Computed properties of LaAu2In (P63/mmc)

The starting structure is a calculated one from the Open Quantum Materials Database.

We optimised the atoms and lattice with plane-wave r2SCAN in our DFT code, keeping the symmetry. We then ran the hybrid HSE06 (our DFT code) on the result. For comparison we relaxed it with PBEsol (our DFT code) and the machine-learned potential MACE-MPA-0.

Computing times, on virtual CPUs of a shared AMD EPYC server
Method | k-points | One run
r2SCAN (our DFT code) | 9×9×4 | 62 s on 1 CPU
r2SCAN (VASP) | 9×9×4 | not given
PBEsol (our DFT code) | 9×9×4 | 37 s on 1 CPU
r2SCAN+D4+SOC (our DFT code) | 9×9×4 | 61 s on 2 CPUs
HSE06 (our DFT code) | 9×9×4 | 44 s on 12 CPUs
MACE-MPA-0 | n/a | under 1 s on 1 CPU
One run is the wall time to compute the 8-atom cell from scratch, at fixed geometry with those k-points, plus any analysis of its bands, orbitals and charges, which differs between methods.

HSE06 tends to make a metal's bands too wide and its moments too large, so a GGA is often nearer to measurement. The density of states is a broadened average over interpolated bands, and can be 20% or more from the value at the Fermi level itself.

Property | Method and value
Formation energy (eV/atom) | r2SCAN gives −0.774, PBEsol gives −0.699, MACE-MPA-0 gives −0.724
Volume per atom (Å³) | r2SCAN gives 23.86, PBEsol gives 23.05, MACE-MPA-0 gives 24.42
Bulk modulus (GPa) | PBEsol gives 93, MACE-MPA-0 gives 73
Density of states at E_F (states/eV per atom) | r2SCAN gives 0.59, HSE06 gives 0.50, PBEsol gives 0.60
Shear modulus (GPa) | PBEsol gives 31, MACE-MPA-0 gives 27
Debye temperature from elasticity (K) | PBEsol gives 191, MACE-MPA-0 gives 179
Highest phonon at Γ (cm⁻¹) | PBEsol gives 130, MACE-MPA-0 gives 107

It has no band gap in r2SCAN. It has none in HSE06 either.

At 0 K, PBEsol finds no imaginary vibration at the zone centre.

The crystal is hexagonal (P63/mmc). Its primitive cell in extended XYZ format, in Å:
8
Lattice="4.8499 0 0 -2.425 4.2001 0 0 0 9.3711" pbc="T T T"
In 0 0 0
In 0 0 4.686
La 0 2.8 2.343
La 2.425 1.4 7.028
Au 0 2.8 5.537
Au 2.425 1.4 3.834
Au 2.425 1.4 0.851
Au 0 2.8 8.52